Computed properties of BaLaC (P4/nmm)

This crystal was built from BaLaO (P4/nmm) by replacing O by C.

Structure relaxed by r2SCAN in the program VASP. Also run on that structure: the hybrid HSE06 (VASP). Relaxed separately: PBEsol (VASP) and the machine-learned potential MACE-MPA-0.

Computing times, on virtual CPUs of a shared Intel Xeon server
Method | k-points | One run
r2SCAN (VASP) | 10×10×3 | 3.2 min on 2 CPUs
PBEsol (VASP) | 10×10×3 | 3.1 min on 1 CPU
MS-B86bl (VASP) | 10×10×3 | 7.7 min on 1 CPU
HSE06 (VASP) | 10×10×4 | 21 min on 16 CPUs
MACE-MPA-0 | n/a | under 1 s on 1 CPU
One run is the wall time to compute the 6-atom cell from scratch, at fixed geometry with those k-points, plus any analysis of its bands, orbitals and charges, which differs between methods. HSE06 (VASP) takes its exact exchange from every second k-point along each axis.

The cell's proportions changed by 75% as it relaxed. A machine-learned potential finds that this structure, once disturbed, distorts and gains at least 56 meV per atom. The formation energy's elemental references include diamond-cubic C. HSE06 tends to make a metal's bands too wide and its moments too large, so a GGA is often nearer to measurement. The density of states is a broadened average over interpolated bands, and can be 20% or more from the value at the Fermi level itself.

Method | Formation energy (eV/atom) | Volume per atom (Å³) | Density of states at E_F (states/eV per atom)
r2SCAN | 0.055 | 31.63 | 0.81
HSE06 | n/a | n/a | 0.64
PBEsol | 0.168 | 29.56 | 0.81
MACE-MPA-0 | 0.186 | 31.98 | n/a

It has no band gap in r2SCAN. It has none in HSE06 either. r2SCAN in the program GPAW has no result, as it didn't converge within the allowed steps.

At 0 K, MACE-MPA-0 finds it unstable against strain. In r2SCAN it is unstable against its elements.

The crystal is tetragonal (P4/nmm). Its primitive cell in extended XYZ format, in Å:
6
Lattice="4.7845 0 0 0 4.7845 0 0 0 8.2891" pbc="T T T"
C 0 0 0
C 2.392 2.392 0
Ba 2.392 0 2.386
Ba 0 2.392 5.903
La 2.392 0 7.384
La 0 2.392 0.905